Crystal record: MgLaAuGa (F-43m)

This crystal was derived from CaLaCuGa (F-43m) by replacing Cu by Au, then replacing Ca by Mg.

The geometry is from r2SCAN (our DFT code, 500 eV cutoff) under symmetry constraints. Single-point runs followed with RPA@r2SCAN (VASP). Values from the hybrid HSE06 (our DFT code) and PBEsol (our DFT code) follow a separate relaxation.

Computing times, on virtual CPUs of a shared AMD EPYC server
Method | k-points | One run
r2SCAN (our DFT code) | 8×8×8 | 27 s on 1 CPU
r2SCAN (GPAW) | 8×8×8 | not given
PBEsol (our DFT code) | 8×8×8 | 16 s on 1 CPU
MS-PBEl (VASP) | 8×8×8 | not given
SCAN (GPAW) | 8×8×8 | not given
HSE06 (our DFT code) | 7×7×7 | 52 s on 2 CPUs
RPA@r2SCAN (VASP) | n/a | not given
One run is the wall time to compute the 4-atom cell from scratch, at fixed geometry with those k-points, plus any analysis of its bands, orbitals and charges, which differs between methods. The RPA's time for a cell covers about twenty starts of its program, on the primitive cell and several k-meshes, which count as one run.

The RPA's numerical error is about 5 meV per atom in a crystal with a clear gap and 15 in one without, or at times three times that, so it doesn't resolve smaller differences. The Fermi velocity is from interpolated bands, which at times puts it 10 to 20% too low. HSE06 tends to make a metal's bands too wide and its moments too large, so a GGA is often nearer to measurement. The density of states is a broadened average over interpolated bands, and can be 20% or more from the value at the Fermi level itself.

The crystal is cubic (F-43m). Its primitive cell in fractional coordinates:
a, b, c = 5.051, 5.051, 5.051 Å; α, β, γ = 60°, 60°, 60°
Mg 0 0 0
Au 0.75 0.75 0.75
Ga 0.25 0.25 0.25
La 0.5 0.5 0.5

Property | r2SCAN | HSE06 | PBEsol | RPA@r2SCAN
Formation energy (eV/atom) | −0.630 | −0.633 | −0.601 | −0.568
Volume per atom (Å³) | 22.78 | 22.86 | 22.04 | n/a
Bulk modulus (GPa) | n/a | 66 | 71 | n/a
Density of states at E_F (states/eV per atom) | 0.43 | 0.38 | 0.47 | n/a
Shear modulus (GPa) | n/a | 19 | 20 | n/a
Debye temperature from elasticity (K) | n/a | 184 | 190 | n/a
Highest phonon at Γ (cm⁻¹) | 180 | 181 | 187 | n/a
Mean Fermi velocity (10⁵ m/s) | 7.1 | 7.7 | 6.6 | n/a

It has no band gap in r2SCAN. It has none in HSE06 either. With 11×11×11 k-points in place of 8×8×8, r2SCAN gives a density of states at E_F of 0.39 states/eV per atom.

At 0 K, r2SCAN finds no imaginary vibration at the zone centre.